Relaxed structures: Mg2PN3

In Mg2PN3, a fraction x of the P atoms was replaced by As. Every composition used one cell of 12 atoms with 2 of these sites, and the atoms and the lattice relaxed.

Mg4AsPN6 (Cm), relaxed in PBEsol (VASP):
{"group": "Cm", "cell": {"a": 5.712, "b": 9.844, "c": 4.882, "beta": 90.21}, "sites": [["As", "2a", 0.1609, 0.5, 0.4823], ["Mg", "4b", 0.1658, 0.1621, 0.4893], ["Mg", "4b", 0.3377, 0.3326, 0.9921], ["N", "2a", 0.1126, 0.5, 0.1047], ["N", "2a", 0.3677, 0, 0.635], ["N", "4b", 0.197, 0.1395, 0.0622], ["N", "4b", 0.3127, 0.3485, 0.5608], ["P", "2a", 0.3325, 0, 0.9817]]}

Mg4AsPN6 (Cm), relaxed in LDA (Quantum ESPRESSO):
{"group": "Cm", "cell": {"a": 5.664, "b": 9.764, "c": 4.854, "beta": 90.21}, "sites": [["As", "2a", 0.1613, 0.5, 0.4821], ["Mg", "4b", 0.1657, 0.1623, 0.4884], ["Mg", "4b", 0.3379, 0.3322, 0.9915], ["N", "2a", 0.1135, 0.5, 0.1034], ["N", "2a", 0.3661, 0, 0.6347], ["N", "4b", 0.1964, 0.1398, 0.0634], ["N", "4b", 0.3136, 0.3477, 0.5622], ["P", "2a", 0.332, 0, 0.9815]]}
